Relaxed structures: Ba2GaNbO6

A uniaxial stress strained Ba2GaNbO6 along [100]. Positive strain is tensile. The atoms and the rest of the lattice relaxed, so that the only stress is the imposed one.

Ba2GaNbO6 (P4/mmm), relaxed in PBEsol (our DFT code):
{"group": "P4/mmm", "cell": {"a": 4.014, "c": 8.122}, "sites": [["Ba", "2h", 0.5, 0.5, 0.2269], ["Ga", "1a", 0, 0, 0], ["Nb", "1b", 0, 0, 0.5], ["O", "2e", 0, 0.5, 0.5], ["O", "2f", 0, 0.5, 0], ["O", "2g", 0, 0, 0.2595]]}

Ba2GaNbO6 (P4/mmm), relaxed in LDA (Quantum ESPRESSO):
{"group": "P4/mmm", "cell": {"a": 3.99, "c": 8.06}, "sites": [["Ba", "2h", 0.5, 0.5, 0.2276], ["Ga", "1a", 0, 0, 0], ["Nb", "1b", 0, 0, 0.5], ["O", "2e", 0, 0.5, 0.5], ["O", "2f", 0, 0.5, 0], ["O", "2g", 0, 0, 0.2588]]}

Ba2GaNbO6 (P4/mmm), relaxed in r2SCAN+D3(BJ)-ATM (our DFT code):
{"group": "P4/mmm", "cell": {"a": 4.023, "c": 8.15}, "sites": [["Ba", "2h", 0.5, 0.5, 0.2274], ["Ga", "1a", 0, 0, 0], ["Nb", "1b", 0, 0, 0.5], ["O", "2e", 0, 0.5, 0.5], ["O", "2f", 0, 0.5, 0], ["O", "2g", 0, 0, 0.26]]}

Ba2GaNbO6 (P4/mmm), -0.8% uniaxial strain along [100], relaxed in HSE06 (our DFT code):
{"group": "Pmmm", "cell": {"a": 3.982, "b": 4.022, "c": 8.199}, "sites": [["Ba", "2t", 0.5, 0.5, 0.2271], ["Ga", "1a", 0, 0, 0], ["Nb", "1c", 0, 0, 0.5], ["O", "1b", 0.5, 0, 0], ["O", "1d", 0.5, 0, 0.5], ["O", "1e", 0, 0.5, 0], ["O", "1g", 0, 0.5, 0.5], ["O", "2q", 0, 0, 0.2626]]}

Ba2GaNbO6 (P4/mmm), -0.8% uniaxial strain along [100], relaxed in PBEsol (our DFT code):
{"group": "Pmmm", "cell": {"a": 3.981, "b": 4.021, "c": 8.145}, "sites": [["Ba", "2t", 0.5, 0.5, 0.2269], ["Ga", "1a", 0, 0, 0], ["Nb", "1c", 0, 0, 0.5], ["O", "1b", 0.5, 0, 0], ["O", "1d", 0.5, 0, 0.5], ["O", "1e", 0, 0.5, 0], ["O", "1g", 0, 0.5, 0.5], ["O", "2q", 0, 0, 0.2599]]}

Ba2GaNbO6 (P4/mmm), -0.8% uniaxial strain along [100], relaxed in r2SCAN (our DFT code):
{"group": "Pmmm", "cell": {"a": 3.998, "b": 4.037, "c": 8.201}, "sites": [["Ba", "2t", 0.5, 0.5, 0.2273], ["Ga", "1a", 0, 0, 0], ["Nb", "1c", 0, 0, 0.5], ["O", "1b", 0.5, 0, 0], ["O", "1d", 0.5, 0, 0.5], ["O", "1e", 0, 0.5, 0], ["O", "1g", 0, 0.5, 0.5], ["O", "2q", 0, 0, 0.2609]]}

Ba2GaNbO6 (P4/mmm), -0.8% uniaxial strain along [100], relaxed in r2SCAN+D3(BJ)-ATM (our DFT code):
{"group": "Pmmm", "cell": {"a": 3.991, "b": 4.031, "c": 8.174}, "sites": [["Ba", "2t", 0.5, 0.5, 0.2274], ["Ga", "1a", 0, 0, 0], ["Nb", "1c", 0, 0, 0.5], ["O", "1b", 0.5, 0, 0], ["O", "1d", 0.5, 0, 0.5], ["O", "1e", 0, 0.5, 0], ["O", "1g", 0, 0.5, 0.5], ["O", "2q", 0, 0, 0.2604]]}

Ba2GaNbO6 (P4/mmm), -1.6% uniaxial strain along [100], relaxed in HSE06 (our DFT code):
{"group": "Pmmm", "cell": {"a": 3.95, "b": 4.029, "c": 8.226}, "sites": [["Ba", "2t", 0.5, 0.5, 0.2271], ["Ga", "1a", 0, 0, 0], ["Nb", "1c", 0, 0, 0.5], ["O", "1b", 0.5, 0, 0], ["O", "1d", 0.5, 0, 0.5], ["O", "1e", 0, 0.5, 0], ["O", "1g", 0, 0.5, 0.5], ["O", "2q", 0, 0, 0.263]]}

Ba2GaNbO6 (P4/mmm), -1.6% uniaxial strain along [100], relaxed in PBEsol (our DFT code):
{"group": "Pmmm", "cell": {"a": 3.949, "b": 4.028, "c": 8.17}, "sites": [["Ba", "2t", 0.5, 0.5, 0.2269], ["Ga", "1a", 0, 0, 0], ["Nb", "1c", 0, 0, 0.5], ["O", "1b", 0.5, 0, 0], ["O", "1d", 0.5, 0, 0.5], ["O", "1e", 0, 0.5, 0], ["O", "1g", 0, 0.5, 0.5], ["O", "2q", 0, 0, 0.2603]]}

Ba2GaNbO6 (P4/mmm), -1.6% uniaxial strain along [100], relaxed in r2SCAN (our DFT code):
{"group": "Pmmm", "cell": {"a": 3.966, "b": 4.045, "c": 8.227}, "sites": [["Ba", "2t", 0.5, 0.5, 0.2273], ["Ga", "1a", 0, 0, 0], ["Nb", "1c", 0, 0, 0.5], ["O", "1b", 0.5, 0, 0], ["O", "1d", 0.5, 0, 0.5], ["O", "1e", 0, 0.5, 0], ["O", "1g", 0, 0.5, 0.5], ["O", "2q", 0, 0, 0.2613]]}

Ba2GaNbO6 (P4/mmm), -1.6% uniaxial strain along [100], relaxed in r2SCAN+D3(BJ)-ATM (our DFT code):
{"group": "Pmmm", "cell": {"a": 3.959, "b": 4.038, "c": 8.2}, "sites": [["Ba", "2t", 0.5, 0.5, 0.2274], ["Ga", "1a", 0, 0, 0], ["Nb", "1c", 0, 0, 0.5], ["O", "1b", 0.5, 0, 0], ["O", "1d", 0.5, 0, 0.5], ["O", "1e", 0, 0.5, 0], ["O", "1g", 0, 0.5, 0.5], ["O", "2q", 0, 0, 0.2608]]}

Ba2GaNbO6 (P4/mmm), -2.4% uniaxial strain along [100], relaxed in HSE06 (our DFT code):
{"group": "Pmmm", "cell": {"a": 3.918, "b": 4.037, "c": 8.254}, "sites": [["Ba", "2t", 0.5, 0.5, 0.2271], ["Ga", "1a", 0, 0, 0], ["Nb", "1c", 0, 0, 0.5], ["O", "1b", 0.5, 0, 0], ["O", "1d", 0.5, 0, 0.5], ["O", "1e", 0, 0.5, 0], ["O", "1g", 0, 0.5, 0.5], ["O", "2q", 0, 0, 0.2634]]}

Ba2GaNbO6 (P4/mmm), -2.4% uniaxial strain along [100], relaxed in PBEsol (our DFT code):
{"group": "Pmmm", "cell": {"a": 3.917, "b": 4.035, "c": 8.195}, "sites": [["Ba", "2t", 0.5, 0.5, 0.2269], ["Ga", "1a", 0, 0, 0], ["Nb", "1c", 0, 0, 0.5], ["O", "1b", 0.5, 0, 0], ["O", "1d", 0.5, 0, 0.5], ["O", "1e", 0, 0.5, 0], ["O", "1g", 0, 0.5, 0.5], ["O", "2q", 0, 0, 0.2607]]}

Ba2GaNbO6 (P4/mmm), -2.4% uniaxial strain along [100], relaxed in r2SCAN (our DFT code):
{"group": "Pmmm", "cell": {"a": 3.933, "b": 4.052, "c": 8.254}, "sites": [["Ba", "2t", 0.5, 0.5, 0.2274], ["Ga", "1a", 0, 0, 0], ["Nb", "1c", 0, 0, 0.5], ["O", "1b", 0.5, 0, 0], ["O", "1d", 0.5, 0, 0.5], ["O", "1e", 0, 0.5, 0], ["O", "1g", 0, 0.5, 0.5], ["O", "2q", 0, 0, 0.2618]]}

Ba2GaNbO6 (P4/mmm), -2.4% uniaxial strain along [100], relaxed in LDA (Quantum ESPRESSO):
{"group": "Pmmm", "cell": {"a": 3.894, "b": 4.011, "c": 8.133}, "sites": [["Ba", "2t", 0.5, 0.5, 0.2277], ["Ga", "1a", 0, 0, 0], ["Nb", "1c", 0, 0, 0.5], ["O", "1b", 0.5, 0, 0], ["O", "1d", 0.5, 0, 0.5], ["O", "1e", 0, 0.5, 0], ["O", "1g", 0, 0.5, 0.5], ["O", "2q", 0, 0, 0.26]]}

Ba2GaNbO6 (P4/mmm), -2.4% uniaxial strain along [100], relaxed in r2SCAN+D3(BJ)-ATM (our DFT code):
{"group": "Pmmm", "cell": {"a": 3.927, "b": 4.045, "c": 8.226}, "sites": [["Ba", "2t", 0.5, 0.5, 0.2274], ["Ga", "1a", 0, 0, 0], ["Nb", "1c", 0, 0, 0.5], ["O", "1b", 0.5, 0, 0], ["O", "1d", 0.5, 0, 0.5], ["O", "1e", 0, 0.5, 0], ["O", "1g", 0, 0.5, 0.5], ["O", "2q", 0, 0, 0.2613]]}

Ba2GaNbO6 (P4/mmm), -2.4% uniaxial strain along [100], other dimensions held, relaxed in HSE06 (our DFT code):
{"group": "Pmmm", "cell": {"a": 3.918, "b": 4.015, "c": 8.174}, "sites": [["Ba", "2t", 0.5, 0.5, 0.2271], ["Ga", "1a", 0, 0, 0], ["Nb", "1c", 0, 0, 0.5], ["O", "1b", 0.5, 0, 0], ["O", "1d", 0.5, 0, 0.5], ["O", "1e", 0, 0.5, 0], ["O", "1g", 0, 0.5, 0.5], ["O", "2q", 0, 0, 0.262]]}

Ba2GaNbO6 (P4/mmm), -2.4% uniaxial strain along [100], other dimensions held, relaxed in PBEsol (our DFT code):
{"group": "Pmmm", "cell": {"a": 3.917, "b": 4.014, "c": 8.122}, "sites": [["Ba", "2t", 0.5, 0.5, 0.2271], ["Ga", "1a", 0, 0, 0], ["Nb", "1c", 0, 0, 0.5], ["O", "1b", 0.5, 0, 0], ["O", "1d", 0.5, 0, 0.5], ["O", "1e", 0, 0.5, 0], ["O", "1g", 0, 0.5, 0.5], ["O", "2q", 0, 0, 0.2594]]}

Ba2GaNbO6 (P4/mmm), -2.4% uniaxial strain along [100], other dimensions held, relaxed in r2SCAN (our DFT code):
{"group": "Pmmm", "cell": {"a": 3.933, "b": 4.03, "c": 8.176}, "sites": [["Ba", "2t", 0.5, 0.5, 0.2275], ["Ga", "1a", 0, 0, 0], ["Nb", "1c", 0, 0, 0.5], ["O", "1b", 0.5, 0, 0], ["O", "1d", 0.5, 0, 0.5], ["O", "1e", 0, 0.5, 0], ["O", "1g", 0, 0.5, 0.5], ["O", "2q", 0, 0, 0.2604]]}

Ba2GaNbO6 (P4/mmm), -2.4% uniaxial strain along [100], other dimensions held, relaxed in r2SCAN+D3(BJ)-ATM (our DFT code):
{"group": "Pmmm", "cell": {"a": 3.927, "b": 4.023, "c": 8.15}, "sites": [["Ba", "2t", 0.5, 0.5, 0.2275], ["Ga", "1a", 0, 0, 0], ["Nb", "1c", 0, 0, 0.5], ["O", "1b", 0.5, 0, 0], ["O", "1d", 0.5, 0, 0.5], ["O", "1e", 0, 0.5, 0], ["O", "1g", 0, 0.5, 0.5], ["O", "2q", 0, 0, 0.2599]]}
